Relaxed structures: Ca4Mg2As2BiSb

In Ca4Mg2As2BiSb, every Mg atom was replaced by Zn or Cd. Each began in the structure of Ca4Mg2As2BiSb, and the atoms and the lattice relaxed within its symmetry.

Ca4Zn2As2BiSb (Cm), relaxed in PBEsol (VASP):
{"group": "Cm", "cell": {"a": 15.834, "b": 4.333, "c": 7.473, "beta": 90.37}, "sites": [["As", "2a", 0.166, 0, 0.2486], ["As", "2a", 0.334, 0.5, 0.7507], ["Bi", "2a", 0.0794, 0.5, 0.7122], ["Ca", "2a", 0.0281, 0, 0.9979], ["Ca", "2a", 0.2228, 0, 0.6202], ["Ca", "2a", 0.2788, 0.5, 0.1229], ["Ca", "2a", 0.4693, 0.5, 0.4951], ["Sb", "2a", 0.423, 0, 0.2087], ["Zn", "2a", 0.0907, 0.5, 0.3291], ["Zn", "2a", 0.4078, 0, 0.8362]]}

Ca4Cd2As2BiSb (Cm), relaxed in PBEsol (VASP):
{"group": "Cm", "cell": {"a": 16.296, "b": 4.448, "c": 7.538, "beta": 90.36}, "sites": [["As", "2a", 0.1773, 0, 0.2323], ["As", "2a", 0.3221, 0.5, 0.7357], ["Bi", "2a", 0.0794, 0.5, 0.7233], ["Ca", "2a", 0.0321, 0, 0.0083], ["Ca", "2a", 0.2175, 0, 0.6138], ["Ca", "2a", 0.2843, 0.5, 0.1188], ["Ca", "2a", 0.4645, 0.5, 0.5051], ["Cd", "2a", 0.0958, 0.5, 0.3312], ["Cd", "2a", 0.4035, 0, 0.8344], ["Sb", "2a", 0.4235, 0, 0.2186]]}

Ca4Cd2As2BiSb (Cm), held on the lattice of Ca4Mg2As2BiSb, relaxed in r2SCAN (VASP):
{"group": "Cm", "cell": {"a": 16.6, "b": 4.429, "c": 7.727, "beta": 90.22}, "sites": [["As", "2a", 0.1786, 0, 0.2367], ["As", "2a", 0.3211, 0.5, 0.7388], ["Bi", "2a", 0.0749, 0.5, 0.7164], ["Ca", "2a", 0.0369, 0, 0.008], ["Ca", "2a", 0.215, 0, 0.6163], ["Ca", "2a", 0.2865, 0.5, 0.1197], ["Ca", "2a", 0.4605, 0.5, 0.5048], ["Cd", "2a", 0.0965, 0.5, 0.3322], ["Cd", "2a", 0.4027, 0, 0.8359], ["Sb", "2a", 0.4274, 0, 0.2128]]}

Ca4Cd2As2BiSb (Cm), held on the lattice of Ca4Mg2As2BiSb, relaxed in PBEsol (VASP):
{"group": "Cm", "cell": {"a": 16.396, "b": 4.418, "c": 7.618, "beta": 90.3}, "sites": [["As", "2a", 0.1778, 0, 0.2343], ["As", "2a", 0.3216, 0.5, 0.7373], ["Bi", "2a", 0.078, 0.5, 0.7206], ["Ca", "2a", 0.034, 0, 0.0087], ["Ca", "2a", 0.2169, 0, 0.6134], ["Ca", "2a", 0.2849, 0.5, 0.1184], ["Ca", "2a", 0.4629, 0.5, 0.5053], ["Cd", "2a", 0.0957, 0.5, 0.3321], ["Cd", "2a", 0.4035, 0, 0.8353], ["Sb", "2a", 0.4248, 0, 0.2163]]}
